Relaxed structures: GeS

In GeS, one Ge atom in 16 was replaced by Cu or Sn. All runs used one cell of 32 atoms, in which the atoms and the lattice relaxed.

GeS (Pnma), relaxed in LDA (SIESTA) (doubtful: it relaxed to a cell whose proportions differ from the given one's by over 8%):
{"group": "Pnma", "cell": {"a": 10.265, "b": 3.682, "c": 4.072}, "sites": [["Ge", "4c", 0.1171, 0.25, 0.1178], ["S", "4c", 0.1458, 0.75, 0.5145]]}

Cu substituting for Ge in GeS (Pnma), 1 in 16, relaxed in r2SCAN+rVV10 (our DFT code):
32
Lattice="-0.0059 7.1567 4.4794 -0.0059 -7.1567 4.4794 10.5187 0 -0.014" pbc="T T T"
Cu 1.875 0.895 1.112
Ge 6.532 0.895 1.661
S 1.544 -0.989 2.196
S 1.544 2.778 2.196
S 8.891 -2.698 2.309
S 8.889 0.895 2.295
Ge 3.877 -0.951 2.792
Ge 3.877 2.74 2.792
Ge 9.213 -4.487 3.896
Ge 9.212 -0.888 3.884
Ge 9.212 2.678 3.884
S 3.642 -6.262 4.273
S 3.648 -2.735 4.406
S 3.627 0.895 4.368
S 3.648 4.524 4.406
S 6.861 -4.468 4.549
S 6.842 -0.897 4.527
S 6.842 2.686 4.527
S 6.861 6.257 4.549
Ge 1.289 -2.704 5.026
Ge 1.308 0.895 4.993
Ge 1.289 4.493 5.026
Ge 6.534 -2.674 6.13
Ge 6.513 0.895 6.101
Ge 6.534 4.463 6.13
S 1.595 -0.874 6.572
S 1.595 2.663 6.572
S 8.885 -2.669 6.789
S 8.849 0.895 6.766
Ge 3.936 -0.882 7.246
Ge 3.936 2.671 7.246
Ge 9.207 -0.88 8.375

Cu substituting for Ge in GeS (Pnma), 1 in 16, relaxed in rVV10 (our DFT code):
32
Lattice="0.0125 7.4182 4.4352 0.0125 -7.4182 4.4352 10.7841 0 0.0296" pbc="T T T"
Cu 1.873 0.927 1.253
Ge 6.729 0.927 1.603
S 9.157 -2.79 2.19
S 9.158 0.927 2.158
S 1.592 -1.018 2.29
S 1.592 2.873 2.29
Ge 4.002 -4.652 2.808
Ge 4.019 -0.977 2.864
Ge 4.019 2.832 2.864
Ge 9.45 -4.642 3.832
Ge 9.444 -0.918 3.792
Ge 9.444 2.773 3.792
S 3.702 -6.491 4.349
S 7.022 -4.634 4.409
S 7.016 -0.923 4.404
S 7.016 2.777 4.404
S 7.022 6.489 4.409
S 3.787 -2.83 4.488
S 3.772 0.927 4.475
S 3.787 4.684 4.488
Ge 1.351 -2.8 5.041
Ge 1.364 0.927 5.023
Ge 1.351 4.654 5.041
Ge 6.749 -2.776 6.033
Ge 6.75 0.927 6.037
Ge 6.749 4.631 6.033
S 9.169 -2.773 6.625
S 1.61 -0.92 6.635
S 9.163 0.927 6.625
S 1.61 2.775 6.635
Ge 4.014 -0.912 7.243
Ge 9.462 -0.922 8.267

Cu substituting for Ge in GeS (Pnma), 1 in 16, relaxed in LDA (SIESTA) (doubtful: it relaxed to a cell whose proportions differ from the given one's by over 8%):
32
Lattice="0.0091 7.3261 4.0762 0.0091 -7.3261 4.0762 10.2402 0 0.022" pbc="T T T"
Cu 1.668 0.916 1.107
Ge 6.305 0.916 1.54
S 8.767 0.916 1.911
S 8.752 -2.757 1.957
S 1.447 -0.999 2.153
S 1.447 2.83 2.153
Ge 3.875 -0.943 2.543
Ge 3.875 2.775 2.543
Ge 9.042 -0.908 3.549
Ge 9.042 2.739 3.549
Ge 9.056 -4.581 3.603
Ge 9.056 6.413 3.603
S 6.607 -4.581 3.988
S 6.599 -0.907 3.987
S 6.599 2.739 3.987
S 6.607 6.412 3.988
S 3.586 -6.41 4.057
S 3.652 -2.774 4.165
S 3.63 0.916 4.16
S 3.652 4.606 4.165
Ge 1.209 0.916 4.549
Ge 1.203 -2.741 4.563
Ge 1.203 4.572 4.563
Ge 6.323 -2.742 5.609
Ge 6.343 0.916 5.625
Ge 6.323 4.573 5.609
S 8.761 -2.737 6.033
S 8.765 0.916 6.033
S 1.477 -0.906 6.161
S 1.477 2.738 6.161
Ge 3.894 -0.902 6.588
Ge 3.894 2.734 6.588

Sn substituting for Ge in GeS (Pnma), 1 in 16, relaxed in r2SCAN+rVV10 (our DFT code):
32
Lattice="0.0026 7.2441 4.4431 0.0026 -7.2441 4.4431 10.6509 0 0.0063" pbc="T T T"
Ge 6.648 0.906 1.637
S 1.628 -0.994 2.247
S 1.628 2.805 2.247
S 9.007 -2.708 2.267
S 9.018 0.906 2.288
Ge 4.037 -4.535 2.808
Ge 3.982 -0.923 2.801
Ge 3.982 2.735 2.801
Ge 9.283 -4.513 3.849
Ge 9.315 -0.913 3.876
Ge 9.315 2.724 3.876
S 3.754 -6.339 4.379
S 3.729 -2.732 4.408
S 3.716 0.906 4.382
S 3.729 4.543 4.408
S 6.946 -4.531 4.49
S 6.959 -0.907 4.495
S 6.959 2.718 4.495
S 6.946 6.342 4.49
Sn 1.156 -6.339 4.956
Ge 1.371 -2.695 5.045
Ge 1.375 0.906 5.007
Ge 1.371 4.506 5.045
Ge 6.648 -2.717 6.082
Ge 6.655 0.906 6.079
Ge 6.648 4.528 6.082
S 1.673 -0.883 6.607
S 1.673 2.694 6.607
S 9.009 -2.725 6.71
S 9.011 0.906 6.717
Ge 4.039 -0.898 7.251
Ge 9.286 -0.92 8.292

Sn substituting for Ge in GeS (Pnma), 1 in 16, relaxed in rVV10 (our DFT code):
32
Lattice="0.0023 7.4839 4.4353 0.0023 -7.4839 4.4353 10.8552 0 0.0055" pbc="T T T"
Sn 1.188 0.935 0.558
Ge 6.775 0.935 1.593
S 9.203 -2.797 2.19
S 9.205 0.935 2.226
S 1.641 -1.027 2.316
S 1.641 2.898 2.316
Ge 4.11 -4.686 2.84
Ge 4.057 -0.954 2.831
Ge 4.057 2.825 2.831
Ge 9.467 -4.662 3.798
Ge 9.486 -0.942 3.84
Ge 9.486 2.813 3.84
S 3.849 -6.548 4.446
S 7.067 -4.68 4.41
S 7.067 -0.939 4.414
S 3.805 0.935 4.444
S 7.067 2.81 4.414
S 7.067 6.551 4.41
S 3.817 -2.824 4.47
S 3.817 4.695 4.47
Ge 1.401 0.935 5.031
Ge 1.394 -2.783 5.071
Ge 1.394 4.654 5.071
Ge 6.78 -2.808 6.034
Ge 6.783 0.935 6.029
Ge 6.78 4.679 6.034
S 9.205 -2.816 6.626
S 9.204 0.935 6.624
S 1.682 -0.913 6.665
S 1.682 2.784 6.665
Ge 4.112 -0.927 7.276
Ge 9.469 -0.951 8.233

Sn substituting for Ge in GeS (Pnma), 1 in 16, relaxed in LDA (SIESTA) (doubtful: it relaxed to a cell whose proportions differ from the given one's by over 8%):
32
Lattice="0.0003 7.4028 4.0809 0.0003 -7.4028 4.0809 10.3248 0 0.0005" pbc="T T T"
Ge 6.335 0.925 1.534
Ge 6.368 -2.775 1.556
S 8.811 -2.755 1.974
S 8.785 0.925 2.024
S 1.52 -1.013 2.184
S 1.52 2.864 2.184
Ge 3.942 -0.942 2.523
Ge 3.942 2.792 2.523
Ge 9.076 -4.597 3.569
Ge 9.096 -0.921 3.623
Ge 9.096 2.772 3.623
Ge 9.076 6.447 3.569
S 6.667 -4.625 4.014
S 6.669 -0.929 4.028
S 6.669 2.78 4.028
S 6.667 6.475 4.014
S 3.732 -6.477 4.134
S 3.681 -2.801 4.146
S 3.675 0.925 4.13
S 3.681 4.651 4.146
Sn 1.069 -6.477 4.523
Ge 1.251 0.925 4.524
Ge 1.242 -2.763 4.565
Ge 1.242 4.614 4.565
Ge 6.369 -2.777 5.637
Ge 6.378 0.925 5.637
S 8.812 -2.797 6.055
S 8.81 0.925 6.051
S 1.535 -0.912 6.152
S 1.535 2.763 6.152
Ge 3.976 -0.916 6.602
Ge 3.976 2.767 6.602
